Relaxed structures: TaPtSi

In TaPtSi, a fraction x of the Pt atoms was replaced by Ni. Every composition used one cell of 12 atoms with 4 of these sites, and the atoms and the lattice relaxed.

TaPtSi (F-43m), relaxed in mBEEF (VASP):
{"group": "F-43m", "cell": {"a": 5.911}, "sites": [["Pt", "4c", 0.25, 0.25, 0.25], ["Si", "4b", 0, 0, 0.5], ["Ta", "4a", 0, 0, 0]]}

Ta4NiPt3Si4 (P-43m), unstable to distortion according to a learned potential, relaxed in PBEsol (Quantum ESPRESSO):
{"group": "P-43m", "cell": {"a": 5.863}, "sites": [["Ni", "1a", 0, 0, 0], ["Pt", "3c", 0, 0.5, 0.5], ["Si", "4e", 0.2395, 0.2395, 0.2395], ["Ta", "4e", 0.2382, 0.2382, 0.7618]]}

Ta4NiPt3Si4 (P-43m), unstable to distortion according to a learned potential, relaxed in mBEEF (VASP):
{"group": "P-43m", "cell": {"a": 5.833}, "sites": [["Ni", "1a", 0, 0, 0], ["Pt", "3c", 0, 0.5, 0.5], ["Si", "4e", 0.2387, 0.2387, 0.2387], ["Ta", "4e", 0.2388, 0.2388, 0.7612]]}

Ta2NiPtSi2 (P-4m2), relaxed in r2SCAN (VASP):
{"group": "P-4m2", "cell": {"a": 4.059, "c": 5.94}, "sites": [["Ni", "1a", 0, 0, 0], ["Pt", "1c", 0.5, 0.5, 0.5], ["Si", "2g", 0, 0.5, 0.7654], ["Ta", "2g", 0, 0.5, 0.2254]]}

Ta2NiPtSi2 (P-4m2), relaxed in PBEsol (Quantum ESPRESSO):
{"group": "P-4m2", "cell": {"a": 4.035, "c": 5.93}, "sites": [["Ni", "1a", 0, 0, 0], ["Pt", "1c", 0.5, 0.5, 0.5], ["Si", "2g", 0, 0.5, 0.7638], ["Ta", "2g", 0, 0.5, 0.2255]]}

Ta2NiPtSi2 (P-4m2), relaxed in mBEEF (VASP):
{"group": "P-4m2", "cell": {"a": 4.043, "c": 5.826}, "sites": [["Ni", "1a", 0, 0, 0], ["Pt", "1c", 0.5, 0.5, 0.5], ["Si", "2g", 0, 0.5, 0.7651], ["Ta", "2g", 0, 0.5, 0.2272]]}

Ta4Ni3PtSi4 (P-43m), relaxed in PBEsol (Quantum ESPRESSO):
{"group": "P-43m", "cell": {"a": 5.698}, "sites": [["Ni", "3d", 0, 0, 0.5], ["Pt", "1b", 0.5, 0.5, 0.5], ["Si", "4e", 0.2462, 0.2462, 0.7538], ["Ta", "4e", 0.2364, 0.2364, 0.2364]]}

Ta4Ni3PtSi4 (P-43m), relaxed in mBEEF (VASP):
{"group": "P-43m", "cell": {"a": 5.674}, "sites": [["Ni", "3d", 0, 0, 0.5], ["Pt", "1b", 0.5, 0.5, 0.5], ["Si", "4e", 0.2457, 0.2457, 0.7543], ["Ta", "4e", 0.2366, 0.2366, 0.2366]]}

TaNiSi (F-43m), relaxed in r2SCAN (VASP):
{"group": "F-43m", "cell": {"a": 5.63}, "sites": [["Ni", "4c", 0.25, 0.25, 0.25], ["Si", "4b", 0, 0, 0.5], ["Ta", "4a", 0, 0, 0]]}

TaNiSi (F-43m), relaxed in mBEEF (VASP):
{"group": "F-43m", "cell": {"a": 5.586}, "sites": [["Ni", "4c", 0.25, 0.25, 0.25], ["Si", "4b", 0, 0, 0.5], ["Ta", "4a", 0, 0, 0]]}
